Crystal record: WNb2C2Si (P63/mmc)

This crystal was built from WTi2C2Si (P63/mmc; itself made from Ti3C2Si by substitution) by replacing Ti by Nb.

Method
The geometry is from PBEsol (our DFT code, 420 eV cutoff) under symmetry constraints. Values from the hybrid HSE06 (our DFT code) and the machine-learned potential PET-OMat-S follow a separate relaxation.

Computing times, on virtual CPUs of a shared Intel Xeon server
Method | k-points | One run
PBEsol (our DFT code) | 13×13×2 | 47 s on 1 CPU
r2SCAN (our DFT code) | 13×13×2 | 56 s on 1 CPU
SCAN+rVV10 (VASP) | 13×13×2 | not given
HSE06 (our DFT code) | 12×12×2 | 66 s on 6 CPUs
PET-OMat-S | n/a | under 1 s on 1 CPU
PBEsol+DMFT (w2dynamics) | 14×14×2 | not given
One run is the wall time to compute the 12-atom cell from scratch, at fixed geometry with those k-points, plus any analysis of its bands, orbitals and charges, which differs between methods. DMFT's k-points and times are for primitive cells, which can have fewer atoms, and one run covers its bands and all the iterations of its loop.

The formation energy's elemental references include diamond-cubic C. HSE06 tends to make a metal's bands too wide and its moments too large, so a GGA is often nearer to measurement. The density of states is a broadened average over interpolated bands, and can be 20% or more from the value at the Fermi level itself.

Properties
Formation energy (eV/atom): PBEsol gives −0.352, HSE06 gives −0.321, PET-OMat-S gives −0.289
Volume per atom (Å³): PBEsol gives 12.47, HSE06 gives 12.48, PET-OMat-S gives 12.88
Bulk modulus (GPa): PBEsol gives 256, HSE06 gives 265, PET-OMat-S gives 228
Density of states within 0.4 eV of E_F (states/eV per atom): PBEsol gives 0.54, HSE06 gives 0.44
Shear modulus (GPa): PBEsol gives 117, HSE06 gives 112, PET-OMat-S gives 110

It has no band gap in PBEsol, and the states at the Fermi level are mainly Nb d and W d. It has none in HSE06 either. Dynamical mean-field theory (PBEsol+DMFT in w2dynamics; U = 3 eV and J = 0.48 eV on Nb d) describes the paramagnet at 600 K. Such results depend on U and J. The paramagnet is a Fermi liquid. It has a mass enhancement of 1.0 and no large unscreened d moment.

Stability
At 0 K, PBEsol finds an imaginary vibration in a supercell of 600 atoms, which may only come from too few k-points, though PBEsol in the program VASP finds no imaginary vibration at the zone centre.

Structure
The crystal is hexagonal (P63/mmc). Its primitive cell in POSCAR format:
WNb2C2Si
1.0
3.1094 0 0
-1.5547 2.6928 0
0 0 17.8667
C Si Nb W
4 2 4 2
Direct
0.3333 0.6667 0.4305
0.6667 0.3333 0.9305
0.3333 0.6667 0.0695
0.6667 0.3333 0.5695
0 0 0.75
0 0 0.25
0.6667 0.3333 0.3621
0.3333 0.6667 0.8621
0.3333 0.6667 0.6379
0.6667 0.3333 0.1379
0 0 0.5
0 0 0